Relaxed structures: TiNbAlN

One point defect at a time was put into TiNbAlN: N vacancy; Al vacancy (next to 6 Al and 6 Nb); Ti interstitial. The perfect cell has 32 atoms. Its lattice was held, and the atoms relaxed.

A neutral N vacancy in TiNbAlN (P-6m2), 32-atom cell, relaxed in r2SCAN:
{"group": "P3m1", "cell": {"a": 6.004, "c": 13.906}, "sites": [["Al", "1b", "1/3", "2/3", 0.5007], ["Al", "1c", "2/3", "1/3", 0.0015], ["Al", "3d", 0.1669, 0.3337, 0.9997], ["Al", "3d", 0.3344, 0.1672, 0.5001], ["N", "1a", 0, 0, 0.7406], ["N", "3d", 0.0006, 0.5003, 0.258], ["N", "3d", 0.0006, 0.5003, 0.7406], ["Nb", "1b", "1/3", "2/3", 0.164], ["Nb", "1b", "1/3", "2/3", 0.8365], ["Nb", "3d", 0.3333, 0.1666, 0.8372], ["Nb", "3d", 0.3341, 0.167, 0.1629], ["Ti", "1c", "2/3", "1/3", 0.3377], ["Ti", "1c", "2/3", "1/3", 0.6619], ["Ti", "3d", 0.1666, 0.3332, 0.6603], ["Ti", "3d", 0.1702, 0.3405, 0.3406]]}

A neutral N vacancy in TiNbAlN (P-6m2), 32-atom cell, relaxed in PBEsol:
{"group": "P3m1", "cell": {"a": 5.992, "c": 13.769}, "sites": [["Al", "1b", "1/3", "2/3", 0.5006], ["Al", "1c", "2/3", "1/3", 0.0015], ["Al", "3d", 0.1668, 0.3335, 0.9996], ["Al", "3d", 0.3336, 0.1668, 0.5001], ["N", "1a", 0, 0, 0.7413], ["N", "3d", 0.0002, 0.5001, 0.2575], ["N", "3d", 0.0006, 0.5003, 0.7413], ["Nb", "1b", "1/3", "2/3", 0.1648], ["Nb", "1b", "1/3", "2/3", 0.8356], ["Nb", "3d", 0.3333, 0.1666, 0.8362], ["Nb", "3d", 0.3339, 0.1669, 0.1634], ["Ti", "1c", "2/3", "1/3", 0.3371], ["Ti", "1c", "2/3", "1/3", 0.6627], ["Ti", "3d", 0.1666, 0.3331, 0.6612], ["Ti", "3d", 0.1701, 0.3402, 0.3398]]}

A neutral Al vacancy (next to 6 Al and 6 Nb) in TiNbAlN (P-6m2), 32-atom cell, relaxed in r2SCAN:
{"group": "P-6m2", "cell": {"a": 6.004, "c": 13.906}, "sites": [["Al", "1f", "2/3", "1/3", 0.5], ["Al", "3j", 0.0005, 0.5002, 0], ["Al", "3k", 0.1662, 0.3323, 0.5], ["N", "2h", "1/3", "2/3", 0.2557], ["N", "6n", 0.3335, 0.1668, 0.2584], ["Nb", "2i", "2/3", "1/3", 0.163], ["Nb", "6n", 0.1656, 0.3312, 0.162], ["Ti", "2g", 0, 0, 0.3385], ["Ti", "6n", 0.0006, 0.5003, 0.3384]]}

A neutral Al vacancy (next to 6 Al and 6 Nb) in TiNbAlN (P-6m2), 32-atom cell, relaxed in PBEsol:
{"group": "P-6m2", "cell": {"a": 5.992, "c": 13.769}, "sites": [["Al", "1b", 0, 0, 0.5], ["Al", "3j", 0.3327, 0.1663, 0], ["Al", "3k", 0.0011, 0.5005, 0.5], ["N", "2i", "2/3", "1/3", 0.2549], ["N", "6n", 0.1666, 0.3331, 0.2576], ["Nb", "2g", 0, 0, 0.1639], ["Nb", "6n", 0.0017, 0.5009, 0.163], ["Ti", "2h", "1/3", "2/3", 0.3374], ["Ti", "6n", 0.3339, 0.167, 0.3375]]}

A neutral Ti interstitial in TiNbAlN (P-6m2), 32-atom cell, relaxed in r2SCAN:
33
Lattice="6.0039 0 0 -3.0019 5.1995 0 0 0 13.9055" pbc="T T T"
Al 5.211 0.359 0
Al 1.505 0.892 0
Al -1.49 2.622 0
Ti 2.198 3.161 0
Al 0.116 4.371 0
Nb 0.012 1.816 2.25
Nb 3.018 1.764 2.246
Nb -1.552 4.37 2.248
Nb 1.501 4.391 2.377
N 1.508 0.927 3.608
N 4.522 0.946 3.64
N -0.015 3.529 3.619
N 2.988 3.495 3.631
Ti 0.015 0.063 4.73
Ti 2.999 0.065 4.729
Ti 1.496 2.646 4.744
Ti -1.498 2.665 4.73
Al -0.013 1.782 6.953
Al 3.004 1.796 6.953
Al -1.494 4.394 6.953
Al 1.505 4.394 6.953
Ti 0.015 0.063 9.176
Ti 2.999 0.065 9.177
Ti 1.496 2.646 9.162
Ti -1.498 2.665 9.175
N 1.508 0.927 10.297
N 4.522 0.946 10.265
N -0.015 3.529 10.287
N 2.988 3.495 10.274
Nb 1.501 4.391 11.528
Nb 0.012 1.816 11.656
Nb 3.018 1.764 11.659
Nb -1.552 4.37 11.658

A neutral Ti interstitial in TiNbAlN (P-6m2), 32-atom cell, relaxed in PBEsol:
33
Lattice="5.9916 0 0 -2.9958 5.1888 0 0 0 13.7692" pbc="T T T"
Al 5.213 0.355 0
Al 1.515 0.898 0
Al -1.492 2.612 0
Ti 2.197 3.156 0
Al 0.118 4.355 0
Nb 0.015 1.812 2.241
Nb 3.01 1.764 2.245
Nb -1.547 4.363 2.24
Nb 1.495 4.382 2.365
N 1.503 0.924 3.563
N 4.514 0.947 3.594
N -0.02 3.521 3.575
N 2.982 3.485 3.587
Ti 0.013 0.061 4.67
Ti 2.993 0.066 4.668
Ti 1.49 2.641 4.684
Ti -1.497 2.659 4.674
Al -0.015 1.777 6.885
Al 2.995 1.794 6.885
Al -1.491 4.385 6.885
Al 1.501 4.384 6.885
Ti 0.013 0.061 9.099
Ti 2.993 0.066 9.101
Ti 1.49 2.641 9.086
Ti -1.497 2.659 9.096
N 1.503 0.924 10.206
N 4.514 0.947 10.175
N -0.02 3.521 10.194
N 2.982 3.485 10.182
Nb 1.495 4.382 11.404
Nb 0.015 1.812 11.528
Nb 3.01 1.764 11.524
Nb -1.547 4.363 11.529
